Relaxed structures: Ti4Mo2CN

In Ti4Mo2CN, every Mo atom was replaced by Al, Ru or W. Each began in the structure of Ti4Mo2CN, and the atoms and the lattice relaxed within its symmetry.

Ti4Mo2CN (P-3m1), unstable to distortion according to a learned potential, relaxed in r2SCAN (VASP):
{"group": "P-3m1", "cell": {"a": 2.934, "c": 14.291}, "sites": [["C", "1a", 0, 0, 0], ["Mo", "2d", "1/3", "2/3", 0.2518], ["N", "1b", 0, 0, 0.5], ["Ti", "2d", "1/3", "2/3", 0.5846], ["Ti", "2d", "1/3", "2/3", 0.914]]}

Ti4Al2CN (P-3m1), relaxed in r2SCAN (VASP):
{"group": "P-3m1", "cell": {"a": 3.021, "c": 13.641}, "sites": [["Al", "2d", "1/3", "2/3", 0.252], ["C", "1a", 0, 0, 0], ["N", "1b", 0, 0, 0.5], ["Ti", "2d", "1/3", "2/3", 0.5844], ["Ti", "2d", "1/3", "2/3", 0.9147]]}

Ti4Ru2CN (P-3m1), relaxed in PBE (Quantum ESPRESSO):
{"group": "P-3m1", "cell": {"a": 2.966, "c": 13.157}, "sites": [["C", "1a", 0, 0, 0], ["N", "1b", 0, 0, 0.5], ["Ru", "2d", "1/3", "2/3", 0.2529], ["Ti", "2d", "1/3", "2/3", 0.5925], ["Ti", "2d", "1/3", "2/3", 0.9064]]}

Ti4W2CN (P-3m1), unstable to distortion according to a learned potential, relaxed in PBE (Quantum ESPRESSO):
{"group": "P-3m1", "cell": {"a": 2.93, "c": 14.407}, "sites": [["C", "1a", 0, 0, 0], ["N", "1b", 0, 0, 0.5], ["Ti", "2d", "1/3", "2/3", 0.5835], ["Ti", "2d", "1/3", "2/3", 0.9147], ["W", "2d", "1/3", "2/3", 0.2519]]}

Ti4Ru2CN (P-3m1), held on the lattice of Ti4Mo2CN, relaxed in r2SCAN (VASP):
{"group": "P-3m1", "cell": {"a": 2.934, "c": 14.291}, "sites": [["C", "1a", 0, 0, 0], ["N", "1b", 0, 0, 0.5], ["Ru", "2d", "1/3", "2/3", 0.2556], ["Ti", "2d", "1/3", "2/3", 0.5906], ["Ti", "2d", "1/3", "2/3", 0.9096]]}

Ti4Ru2CN (P-3m1), held on the lattice of Ti4Mo2CN, relaxed in PBE (Quantum ESPRESSO):
{"group": "P-3m1", "cell": {"a": 2.936, "c": 14.32}, "sites": [["C", "1a", 0, 0, 0], ["N", "1b", 0, 0, 0.5], ["Ru", "2d", "1/3", "2/3", 0.2553], ["Ti", "2d", "1/3", "2/3", 0.5894], ["Ti", "2d", "1/3", "2/3", 0.9103]]}
